Relaxed structures: Y2Sc5N7

Shear strain was applied to Y2Sc5N7 between [010] and [001]. The strain is the decrease of the right angle between them, in hundredths of a radian. Indices refer to the conventional cell of the ordered crystal (Immm). On the cubic axes of the simpler crystal in which Sc and Y aren't told apart, [001] is of the type <110> and [010] is of the type <100>. Only the atoms relaxed in the strained cells.

Y2Sc5N7 (Immm), +1.5% shear strain between [010] and [001], relaxed in PBEsol (VASP):
{"group": "C2/m", "cell": {"a": 23.122, "b": 3.238, "c": 4.607, "beta": 100.63}, "sites": [["N", "2c", 0, 0, 0.5], ["N", "4i", 0.0677, 0.5, 0.0669], ["N", "4i", 0.1414, 0, 0.6412], ["N", "4i", 0.2185, 0.5, 0.2194], ["Sc", "2a", 0, 0, 0], ["Sc", "4i", 0.0693, 0.5, 0.5702], ["Sc", "4i", 0.2148, 0.5, 0.7137], ["Y", "4i", 0.1423, 0, 0.1422]]}

Y2Sc5N7 (Immm), +3% shear strain between [010] and [001], relaxed in PBEsol (VASP):
{"group": "C2/m", "cell": {"a": 23.056, "b": 3.238, "c": 4.607, "beta": 99.8}, "sites": [["N", "2c", 0, 0, 0.5], ["N", "4i", 0.0677, 0.5, 0.0662], ["N", "4i", 0.1414, 0, 0.6411], ["N", "4i", 0.2185, 0.5, 0.2203], ["Sc", "2a", 0, 0, 0], ["Sc", "4i", 0.0693, 0.5, 0.5711], ["Sc", "4i", 0.2148, 0.5, 0.7126], ["Y", "4i", 0.1423, 0, 0.1421]]}

Y2Sc5N7 (Immm), +4.5% shear strain between [010] and [001], relaxed in PBEsol (VASP):
{"group": "C2/m", "cell": {"a": 22.991, "b": 3.238, "c": 4.608, "beta": 98.97}, "sites": [["N", "2c", 0, 0, 0.5], ["N", "4i", 0.0677, 0.5, 0.0654], ["N", "4i", 0.1413, 0, 0.641], ["N", "4i", 0.2186, 0.5, 0.2213], ["Sc", "2a", 0, 0, 0], ["Sc", "4i", 0.0693, 0.5, 0.572], ["Sc", "4i", 0.2147, 0.5, 0.7115], ["Y", "4i", 0.1424, 0, 0.1421]]}
